Relaxed structures: HgZn2S2Se

Films of HgZn2S2Se with (11-20) faces were cut to different thicknesses. Each has the bulk's composition, and bare surfaces. Indices refer to the conventional cell of the ordered crystal (R3m). The in-plane lattice was held at the bulk's, and all atoms relaxed.

HgZn2S2Se (R3m), relaxed in r2SCAN+D3(BJ):
{"group": "R3m", "cell": {"a": 3.928, "c": 29.871}, "sites": [["Hg", "3a", 0, 0, 0.7708], ["S", "3a", 0, 0, 0.6873], ["S", "3a", 0, 0, 0.919], ["Se", "3a", 0, 0, 0.4807], ["Zn", "3a", 0, 0, 0.562], ["Zn", "3a", 0, 0, 0.9969]]}

The (11-20) surface of HgZn2S2Se (R3m), 3.9 Å film, relaxed in HSE06:
12
Lattice="10.2424 -0.0176 0 -1.5392 6.7292 0 0 0 14.9644" pbc="T T F"
Se 2.999 6.7 6.057
S 0.523 1.397 6.456
S 7.192 2.794 6.574
Zn 6.607 0.657 7.058
Hg 2.893 1.68 7.153
Zn 9.355 2.975 7.258
Zn 8.585 6.34 7.706
Hg 2.123 5.045 7.812
Zn 5.837 4.022 7.906
S 6.423 6.159 8.391
S -0.247 4.762 8.508
Se 3.769 3.336 8.907

The (11-20) surface of HgZn2S2Se (R3m), 3.9 Å film, relaxed in PBEsol:
12
Lattice="10.1725 0 0 -1.5173 6.6334 0 0 0 14.9644" pbc="T T F"
Se 4.524 0 6.05
S 0.514 1.371 6.448
S 7.155 2.759 6.56
Zn 6.569 0.646 7.075
Hg 2.858 1.674 7.18
Zn 9.29 2.947 7.262
Zn 8.532 6.264 7.702
Hg 2.1 4.99 7.784
Zn 5.81 3.963 7.89
S 6.397 6.076 8.404
S -0.244 4.688 8.517
Se 3.766 3.316 8.914

The (11-20) surface of HgZn2S2Se (R3m), 3.9 Å film, relaxed in r2SCAN:
12
Lattice="10.2521 0.0034 0 -1.527 6.6756 0 0 0 14.9644" pbc="T T F"
Se 3.041 6.667 6.045
S 0.515 1.382 6.458
S 7.211 2.784 6.579
Zn 6.617 0.659 7.062
Hg 2.885 1.684 7.173
Zn 9.361 2.967 7.262
Zn 8.597 6.305 7.703
Hg 2.122 5.022 7.791
Zn 5.853 3.997 7.902
S 6.447 6.122 8.385
S -0.248 4.72 8.507
Se 3.804 3.33 8.92

The (11-20) surface of HgZn2S2Se (R3m), 3.9 Å film, relaxed in r2SCAN+D3(BJ):
12
Lattice="10.2112 0.0093 0 -1.517 6.6322 0 0 0 14.9644" pbc="T T F"
Se 3.038 6.608 6.032
S 0.513 1.37 6.44
S 7.178 2.788 6.557
Zn 6.591 0.665 7.057
Hg 2.878 1.668 7.167
Zn 9.323 2.96 7.253
Zn 8.565 6.276 7.711
Hg 2.119 4.984 7.797
Zn 5.833 3.981 7.908
S 6.419 6.104 8.408
S -0.246 4.686 8.525
Se 3.797 3.292 8.932

The (11-20) surface of HgZn2S2Se (R3m), 5.9 Å film, relaxed in HSE06:
18
Lattice="10.2424 -0.0176 0 -1.5392 6.7292 0 0 0 16.9287" pbc="T T F"
Se 3.048 6.461 6.091
S 0.336 1.25 6.458
S 7.151 2.957 6.495
Hg 2.756 1.439 6.642
Zn 6.603 0.787 6.863
Zn 9.366 3.082 6.978
Zn 10.157 0.033 8.464
Se 3.777 3.119 8.464
Zn 6.193 3.817 8.464
S -0.234 4.772 8.464
Hg 2.481 5.401 8.464
S 6.269 6.254 8.464
Zn 9.366 3.082 9.951
Zn 6.603 0.787 10.065
Hg 2.756 1.439 10.287
S 7.151 2.957 10.433
S 0.336 1.25 10.471
Se 3.048 6.461 10.837

The (11-20) surface of HgZn2S2Se (R3m), 5.9 Å film, relaxed in PBEsol:
18
Lattice="10.1725 0 0 -1.5173 6.6334 0 0 0 16.9287" pbc="T T F"
Se 3.055 6.377 6.097
S 0.331 1.211 6.467
S 7.114 2.93 6.508
Hg 2.738 1.431 6.702
Zn 6.552 0.788 6.911
Zn 9.303 3.029 7.03
Zn 10.084 0.057 8.464
Se 3.773 3.123 8.464
Zn 6.173 3.764 8.464
S -0.222 4.716 8.464
Hg 2.42 5.373 8.464
S 6.253 6.162 8.464
Zn 9.303 3.029 9.899
Zn 6.552 0.788 10.017
Hg 2.738 1.431 10.227
S 7.114 2.93 10.421
S 0.331 1.211 10.462
Se 3.055 6.377 10.831

The (11-20) surface of HgZn2S2Se (R3m), 5.9 Å film, relaxed in r2SCAN:
18
Lattice="10.2521 0.0034 0 -1.527 6.6756 0 0 0 16.9287" pbc="T T F"
Se 3.095 6.422 6.078
S 0.317 1.235 6.467
S 7.17 2.958 6.506
Hg 2.742 1.409 6.654
Zn 6.609 0.806 6.886
Zn 9.37 3.075 7.012
Zn 10.153 0.049 8.464
Se 3.81 3.094 8.464
Zn 6.204 3.8 8.464
S -0.226 4.747 8.464
Hg 2.525 5.393 8.464
S 6.289 6.218 8.464
Zn 9.37 3.075 9.916
Zn 6.609 0.806 10.043
Hg 2.742 1.409 10.274
S 7.17 2.958 10.423
S 0.317 1.235 10.461
Se 3.095 6.422 10.851

The (11-20) surface of HgZn2S2Se (R3m), 5.9 Å film, relaxed in r2SCAN+D3(BJ):
18
Lattice="10.2112 0.0093 0 -1.517 6.6322 0 0 0 16.9287" pbc="T T F"
Se 3.092 6.362 6.071
S 0.311 1.221 6.461
S 7.138 2.959 6.5
Hg 2.733 1.395 6.65
Zn 6.582 0.808 6.881
Zn 9.334 3.068 7.01
Zn 10.113 0.06 8.464
Se 3.8 3.064 8.464
Zn 6.182 3.784 8.464
S -0.214 4.721 8.464
Hg 2.519 5.363 8.464
S 6.266 6.189 8.464
Zn 9.334 3.068 9.919
Zn 6.582 0.808 10.048
Hg 2.733 1.395 10.279
S 7.138 2.959 10.429
S 0.311 1.221 10.467
Se 3.092 6.362 10.858

The (11-20) surface of HgZn2S2Se (R3m), 7.9 Å film, relaxed in HSE06:
24
Lattice="10.2424 -0.0176 0 -1.5392 6.7292 0 0 0 18.8931" pbc="T T F"
Se 3.047 6.528 5.947
S 0.375 1.271 6.448
S 7.146 2.871 6.543
Hg 2.802 1.489 6.706
Zn 6.572 0.711 6.959
Zn 9.334 3.007 7.113
Hg 2.223 5.294 8.11
Zn 10.194 0.014 8.368
Zn 6.145 3.82 8.398
Se 3.737 3.185 8.483
S -0.298 4.73 8.531
S 6.32 6.219 8.479
S 0.472 1.365 10.362
S 7.09 2.854 10.414
Se 2.968 6.55 10.41
Zn 6.915 0.455 10.495
Zn 9.424 3.379 10.525
Hg 2.993 1.929 10.783
Zn 8.564 6.372 11.78
Zn 5.803 4.076 11.934
Hg 2.032 4.854 12.187
S 6.377 6.236 12.35
S -0.395 4.636 12.445
Se 3.817 3.164 12.946

The (11-20) surface of HgZn2S2Se (R3m), 7.9 Å film, relaxed in PBEsol:
24
Lattice="10.1725 0 0 -1.5173 6.6334 0 0 0 18.8931" pbc="T T F"
Se 3.06 6.453 5.949
S 0.372 1.239 6.476
S 7.105 2.844 6.579
Hg 2.786 1.471 6.788
Zn 6.521 0.709 7.008
Zn 9.268 2.956 7.174
Hg 2.186 5.248 8.095
Zn 10.119 0.036 8.389
Zn 6.119 3.766 8.429
Se 3.729 3.174 8.523
S -0.292 4.667 8.547
S 6.3 6.132 8.489
S 0.466 1.351 10.346
S 7.058 2.815 10.405
Se 2.97 6.491 10.371
Zn 6.877 0.449 10.464
Zn 9.361 3.353 10.504
Hg 2.945 1.931 10.798
Zn 8.509 6.273 11.719
Zn 5.762 4.025 11.885
Hg 2.027 4.788 12.105
S 6.347 6.161 12.314
S -0.387 4.556 12.417
Se 3.818 3.136 12.944

The (11-20) surface of HgZn2S2Se (R3m), 7.9 Å film, relaxed in r2SCAN:
24
Lattice="10.2521 0.0034 0 -1.527 6.6756 0 0 0 18.8931" pbc="T T F"
Se 3.094 6.499 5.931
S 0.368 1.258 6.465
S 7.164 2.864 6.568
Hg 2.802 1.48 6.746
Zn 6.578 0.719 6.982
Zn 9.337 2.99 7.147
Hg 2.219 5.263 8.077
Zn 10.194 0.035 8.378
Zn 6.161 3.8 8.414
Se 3.767 3.179 8.508
S -0.299 4.694 8.539
S 6.346 6.182 8.481
S 0.465 1.356 10.355
S 7.11 2.844 10.412
Se 3.003 6.517 10.385
Zn 6.924 0.462 10.479
Zn 9.43 3.373 10.516
Hg 2.982 1.926 10.816
Zn 8.573 6.328 11.746
Zn 5.815 4.056 11.911
Hg 2.039 4.818 12.147
S 6.401 6.202 12.325
S -0.395 4.595 12.428
Se 3.858 3.161 12.962

The (11-20) surface of HgZn2S2Se (R3m), 7.9 Å film, relaxed in r2SCAN+D3(BJ):
24
Lattice="10.2112 0.0093 0 -1.517 6.6322 0 0 0 18.8931" pbc="T T F"
Se 3.092 6.446 5.925
S 0.365 1.243 6.46
S 7.131 2.865 6.562
Hg 2.793 1.468 6.752
Zn 6.551 0.721 6.985
Zn 9.299 2.979 7.149
Hg 2.209 5.228 8.073
Zn 10.155 0.044 8.38
Zn 6.138 3.784 8.417
Se 3.757 3.152 8.519
S -0.292 4.664 8.546
S 6.325 6.154 8.487
S 0.467 1.348 10.347
S 7.084 2.838 10.406
Se 2.999 6.468 10.374
Zn 6.897 0.468 10.476
Zn 9.396 3.36 10.513
Hg 2.968 1.912 10.82
Zn 8.54 6.295 11.744
Zn 5.792 4.037 11.908
Hg 2.035 4.784 12.141
S 6.372 6.181 12.331
S -0.393 4.559 12.433
Se 3.851 3.13 12.968

The (11-20) surface of HgZn2S2Se (R3m), 9.8 Å film, relaxed in HSE06:
30
Lattice="10.2424 -0.0176 0 -1.5392 6.7292 0 0 0 20.8575" pbc="T T F"
Se 3.085 6.466 5.927
S 0.319 1.234 6.482
Hg 2.744 1.338 6.533
S 7.15 2.884 6.564
Zn 6.572 0.725 6.947
Zn 9.337 3.023 7.113
Hg 2.297 5.31 8.187
Se 3.747 3.14 8.253
Zn 10.159 0.013 8.451
Zn 6.145 3.802 8.452
S -0.275 4.757 8.505
S 6.293 6.205 8.489
Zn 6.886 0.473 10.429
S 0.372 1.335 10.429
Hg 2.842 1.985 10.429
S 7.124 2.876 10.429
Zn -0.785 3.449 10.429
Se 2.939 6.588 10.429
Zn 10.159 0.013 12.406
Zn 6.145 3.802 12.406
S -0.275 4.757 12.353
S 6.293 6.205 12.369
Se 3.747 3.14 12.605
Hg 2.297 5.31 12.671
Zn 9.337 3.023 13.745
Zn 6.572 0.725 13.911
Hg 2.744 1.338 14.325
S 7.15 2.884 14.294
S 0.319 1.234 14.376
Se 3.085 6.466 14.93

The (11-20) surface of HgZn2S2Se (R3m), 9.8 Å film, relaxed in PBEsol:
30
Lattice="10.1725 0 0 -1.5173 6.6334 0 0 0 20.8575" pbc="T T F"
Se 3.102 6.38 5.951
S 0.312 1.203 6.522
Hg 2.729 1.312 6.619
S 7.113 2.858 6.608
Zn 6.521 0.725 7.015
Zn 9.275 2.976 7.192
Hg 2.26 5.266 8.198
Se 3.743 3.123 8.278
Zn 10.078 0.032 8.478
Zn 6.117 3.752 8.484
S -0.268 4.7 8.536
S 6.267 6.12 8.519
Zn 6.843 0.48 10.429
S 0.362 1.313 10.429
Hg 2.801 1.975 10.429
S 7.092 2.847 10.429
Zn -0.774 3.397 10.429
Se 2.944 6.515 10.429
S -0.268 4.7 12.321
S 6.267 6.12 12.338
Zn 10.078 0.032 12.379
Zn 6.117 3.752 12.373
Se 3.743 3.123 12.58
Hg 2.26 5.266 12.66
Zn 9.275 2.976 13.665
Zn 6.521 0.725 13.842
Hg 2.729 1.312 14.238
S 7.113 2.858 14.249
S 0.312 1.203 14.336
Se 3.102 6.38 14.907

The (11-20) surface of HgZn2S2Se (R3m), 9.8 Å film, relaxed in r2SCAN:
30
Lattice="10.2521 0.0034 0 -1.527 6.6756 0 0 0 20.8575" pbc="T T F"
Se 3.147 6.422 5.923
S 0.302 1.224 6.509
Hg 2.728 1.268 6.537
S 7.175 2.887 6.594
Zn 6.581 0.746 6.982
Zn 9.346 3.022 7.164
Se 3.782 3.105 8.242
Hg 2.329 5.281 8.198
Zn 10.153 0.032 8.469
Zn 6.153 3.787 8.471
S -0.267 4.732 8.524
S 6.312 6.171 8.503
Zn 6.891 0.488 10.429
S 0.351 1.328 10.429
Hg 2.808 2.023 10.429
S 7.139 2.876 10.429
Zn 9.458 3.433 10.429
Se 2.968 6.571 10.429
S -0.267 4.732 12.333
Zn 10.153 0.032 12.388
Zn 6.153 3.787 12.387
S 6.312 6.171 12.354
Se 3.782 3.105 12.615
Hg 2.329 5.281 12.659
Zn 9.346 3.022 13.694
Zn 6.581 0.746 13.876
S 0.302 1.224 14.349
Hg 2.728 1.268 14.32
S 7.175 2.887 14.264
Se 3.147 6.422 14.934

The (11-20) surface of HgZn2S2Se (R3m), 9.8 Å film, relaxed in r2SCAN+D3(BJ):
30
Lattice="10.2112 0.0093 0 -1.517 6.6322 0 0 0 20.8575" pbc="T T F"
Se 3.145 6.365 5.925
S 0.296 1.21 6.511
Hg 2.718 1.251 6.543
S 7.143 2.888 6.594
Zn 6.554 0.748 6.986
Zn 9.309 3.013 7.169
Se 3.773 3.075 8.249
Hg 2.326 5.247 8.207
Zn 10.112 0.039 8.475
Zn 6.13 3.77 8.479
S -0.258 4.706 8.533
S 6.289 6.141 8.511
Zn 6.862 0.495 10.429
S 0.347 1.319 10.429
Hg 2.787 2.015 10.429
S 7.113 2.868 10.429
Zn 9.423 3.42 10.429
Se 2.961 6.529 10.429
S -0.258 4.706 12.325
S 6.289 6.141 12.346
Zn 10.112 0.039 12.382
Zn 6.13 3.77 12.379
Se 3.773 3.075 12.609
Hg 2.326 5.247 12.651
Zn 9.309 3.013 13.688
Zn 6.554 0.748 13.871
S 0.296 1.21 14.347
Hg 2.718 1.251 14.314
S 7.143 2.888 14.263
Se 3.145 6.365 14.932
